Monoclinic Cd7Se2Te5 from first principles

Cd7Se2Te5 was modelled from Pb7Se2Te5 (C2/m; itself made from PbTe by substitution) by replacing Pb by Cd.

Structure relaxed by PBEsol in our DFT code. Also run on that structure: the hybrid HSE06 (our DFT code) and r2SCAN (GPAW). Relaxed separately: the machine-learned potential MACE-MPA-0.

Computing times, on virtual CPUs of a shared AMD EPYC server
Method | k-points | One run
PBEsol (our DFT code) | 7×7×2 | 92 s on 1 CPU
r2SCAN (GPAW) | 7×7×2 | not given
HSE06 (our DFT code) | 7×7×2 | 70 s on 12 CPUs
MACE-MPA-0 | n/a | under 1 s on 1 CPU
One run is the wall time to compute the 14-atom cell from scratch, at fixed geometry with those k-points, plus any analysis of its bands, orbitals and charges, which differs between methods.

A machine-learned potential finds that this structure, once disturbed, distorts and gains at least 25 meV per atom. HSE06 tends to make a metal's bands too wide and its moments too large, so a GGA is often nearer to measurement. The density of states is a broadened average over interpolated bands, and can be 20% or more from the value at the Fermi level itself.

Formation energy (eV/atom): PBEsol gives −0.317, MACE-MPA-0 gives −0.354
Volume per atom (Å³): PBEsol gives 25.67, MACE-MPA-0 gives 27.60
Bulk modulus (GPa): PBEsol gives 57
Density of states within 0.4 eV of E_F (states/eV per atom): PBEsol gives 0.32, HSE06 gives 0.17, r2SCAN gives 0.25
Shear modulus (GPa): PBEsol gives 25
Debye temperature from elasticity (K): PBEsol gives 208
Highest phonon at Γ (cm⁻¹): PBEsol gives 135, MACE-MPA-0 gives 117

It has no band gap in PBEsol, and the states at the Fermi level are mainly Te p. It has none in HSE06 either.

At 0 K, PBEsol finds no imaginary vibration at the zone centre, though MACE-MPA-0 finds it unstable, with imaginary vibration in a supercell of 56 atoms (down to 32i cm⁻¹).

The crystal is monoclinic, C2/m (No. 12), with a = 13.935 Å, b = 4.131 Å, c = 12.544 Å, β = 95.5°. Its sites are Se 4i (0.0697, 0, 0.2830); Te 4i (0.3571, 0, 0.4325), 2b (0, 1/2, 0), 4i (0.7884, 0, 0.1475); Cd 4i (0.4396, 0, 0.2210), 4i (0.1430, 0, 0.0815), 4i (0.2975, 0, 0.6499), 2c (0, 0, 1/2).